Relaxed structures: Co2NiCu3Sn2

A uniaxial stress strained Co2NiCu3Sn2 along [001]. Positive strain is tensile. Indices refer to the conventional cell of the ordered crystal (Pm). The atoms and the rest of the lattice relaxed, so that the only stress is the imposed one.

Co2NiCu3Sn2 (Pm), -1% uniaxial strain along [001], spin-polarized, relaxed in PBEsol (VASP):
{"group": "Pm", "cell": {"a": 4.658, "b": 4.229, "c": 5.262, "beta": 90.51}, "sites": [["Co", "1a", 0.8322, 0, 0.2383], ["Co", "1b", 0.6867, 0.5, 0.0047], ["Cu", "1a", 0.2994, 0, 0.4968], ["Cu", "1a", 0.8488, 0, 0.7536], ["Cu", "1b", 0.1541, 0.5, 0.2494], ["Ni", "1b", 0.1695, 0.5, 0.7521], ["Sn", "1a", 0.3421, 0, 0.001], ["Sn", "1b", 0.6672, 0.5, 0.504]]}

Co2NiCu3Sn2 (Pm), -0.5% uniaxial strain along [001], spin-polarized, relaxed in PBEsol (VASP):
{"group": "Pm", "cell": {"a": 4.646, "b": 4.226, "c": 5.289, "beta": 90.47}, "sites": [["Co", "1a", 0.8314, 0, 0.2378], ["Co", "1b", 0.6873, 0.5, 0.005], ["Cu", "1a", 0.2993, 0, 0.4967], ["Cu", "1a", 0.848, 0, 0.7535], ["Cu", "1b", 0.155, 0.5, 0.2497], ["Ni", "1b", 0.1701, 0.5, 0.7522], ["Sn", "1a", 0.341, 0, 0.001], ["Sn", "1b", 0.668, 0.5, 0.5041]]}

Co2NiCu3Sn2 (Pm), +0.5% uniaxial strain along [001], spin-polarized, relaxed in PBEsol (VASP):
{"group": "Pm", "cell": {"a": 4.622, "b": 4.22, "c": 5.342, "beta": 90.41}, "sites": [["Co", "1a", 0.8296, 0, 0.2369], ["Co", "1b", 0.6887, 0.5, 0.0054], ["Cu", "1a", 0.2988, 0, 0.4966], ["Cu", "1a", 0.8462, 0, 0.7536], ["Cu", "1b", 0.1569, 0.5, 0.2501], ["Ni", "1b", 0.1714, 0.5, 0.7524], ["Sn", "1a", 0.3388, 0, 0.0008], ["Sn", "1b", 0.6697, 0.5, 0.5042]]}

Co2NiCu3Sn2 (Pm), +1% uniaxial strain along [001], spin-polarized, relaxed in PBEsol (VASP):
{"group": "Pm", "cell": {"a": 4.61, "b": 4.217, "c": 5.368, "beta": 90.37}, "sites": [["Co", "1a", 0.8287, 0, 0.2364], ["Co", "1b", 0.6894, 0.5, 0.0057], ["Cu", "1a", 0.2984, 0, 0.4966], ["Cu", "1a", 0.8453, 0, 0.7537], ["Cu", "1b", 0.1578, 0.5, 0.2503], ["Ni", "1b", 0.1721, 0.5, 0.7524], ["Sn", "1a", 0.3377, 0, 0.0008], ["Sn", "1b", 0.6706, 0.5, 0.5042]]}

Co2NiCu3Sn2 (Pm), +1% uniaxial strain along [001], other dimensions held, spin-polarized, relaxed in PBEsol (VASP):
{"group": "Pm", "cell": {"a": 4.634, "b": 4.223, "c": 5.368, "beta": 90.44}, "sites": [["Co", "1a", 0.8292, 0, 0.2361], ["Co", "1b", 0.6895, 0.5, 0.0058], ["Cu", "1a", 0.2979, 0, 0.4965], ["Cu", "1a", 0.8463, 0, 0.7538], ["Cu", "1b", 0.1569, 0.5, 0.2504], ["Ni", "1b", 0.1718, 0.5, 0.7523], ["Sn", "1a", 0.3385, 0, 0.0008], ["Sn", "1b", 0.6699, 0.5, 0.5044]]}
